Triclinic Mg4Sn3GeN8 from first principles

Mg4Sn3GeN8 was built from MgGeN2 (Pna21) by replacing 75% of the Ge by Sn in an ordered pattern.

r2SCAN: meta-GGA DFT (our DFT code), gave the structure
HSE06: hybrid DFT (our DFT code), at the r2SCAN geometry
PBEsol: plane-wave DFT (our DFT code), relaxed for itself

Computing times, on virtual CPUs of a shared Intel Xeon server
Method | k-points | One run
r2SCAN (our DFT code) | 5×4×5 | 2.6 min on 2 CPUs
PBEsol (our DFT code) | 5×4×5 | 3.2 min on 1 CPU
HSE06 (our DFT code) | 3×2×3 | 2.8 min on 1 CPU
DD-r2SCANH (VASP) | 3×2×3 | not given
One run is the wall time to compute the 16-atom cell from scratch, at fixed geometry with those k-points, plus any analysis of its bands, orbitals and charges, which differs between methods. One run of DD-r2SCANH (VASP) leaves out the run for its permittivity.

The crystal is triclinic (P1). Its primitive cell in extended XYZ format, in Å:
16
Lattice="5.8106 -0.0065 0.0007 -0.0078 6.818 -0.0046 0.0006 -0.0036 5.3938" pbc="T T T"
N 0.404 4.228 2.101
N 5.339 2.543 4.798
N 2.449 0.841 4.602
N 3.292 6.113 2.106
N 0.66 0.859 2.111
N 5.313 5.963 4.801
N 2.42 4.281 4.811
N 3.336 2.399 2.122
Mg 0.533 0.853 0.008
Mg 5.334 5.997 2.712
Mg 2.413 4.252 2.71
Mg 3.355 2.529 0.006
Sn 0.46 4.265 0.033
Sn 5.325 2.476 2.73
Sn 3.358 6.018 0.021
Ge 2.435 0.85 2.729

Property | r2SCAN | HSE06 | PBEsol
Band gap (eV) | 1.91 | 2.64 | 1.42
Formation energy (eV/atom) | −0.549 | n/a | −0.489
Volume per atom (Å³) | 13.36 | n/a | 13.38
Mean static permittivity | 9.4 | n/a | 10.1
Bulk modulus (GPa) | n/a | n/a | 133

In r2SCAN the gap is direct; the valence edge is mainly N p. In VASP, PBEsol gives a formation energy of −0.532 eV/atom (while in our DFT code it gives −0.489 eV/atom).

At 0 K, r2SCAN finds no imaginary vibration at the zone centre. Its r2SCAN energy of mixing from MgGeN2 and MgSnN2 in the Pna21 structure is +10 meV/atom.